Trigonal NbReS2Se2 from first principles

NbReS2Se2 was modelled from MoReS2Se2 (P3m1; itself made from MoS2 by substitution) by replacing Mo by Nb.

How was it computed?
PBE+D3(BJ): plane-wave DFT, gave the structure

Computing times, on virtual CPUs of a shared Intel Xeon (Granite Rapids) server
Method | k-points | One run
PBE+D3(BJ) | 13×13×3 | 92 s on 2 CPUs
One run is the wall time to compute the 6-atom cell from scratch, at fixed geometry with those k-points, plus any analysis of its bands, orbitals and charges, which differs between methods.

A machine-learned potential finds that this structure, once disturbed, distorts and gains at least 23 meV per atom. The density of states is a broadened average over interpolated bands, and can be 20% or more from the value at the Fermi level itself. The formation energy's elemental references include the S8 molecule. The spins were started parallel, and another order may lie lower.

Where are the atoms?
The crystal is trigonal (P3m1). Its primitive cell in extended XYZ format, in Å:
6
Lattice="3.3167 0 0 -1.6583 2.8723 0 0 0 11.9283" pbc="T T T"
S 0 0 7.305
S 1.658 0.957 4.523
Se 0 0 10.577
Se 1.658 0.957 1.445
Nb 1.658 0.957 8.842
Re 0 0 3.093

What does the calculation predict?
Formation energy (eV/atom): PBE+D3(BJ) gives −0.654
Spin moment per atom (μB): PBE+D3(BJ) gives 0.03
Volume per atom (Å³): PBE+D3(BJ) gives 18.94
Density of states at E_F (states/eV per atom): PBE+D3(BJ) gives 0.74

It has no band gap in PBE+D3(BJ), and the states at the Fermi level are mainly Re d and Nb d.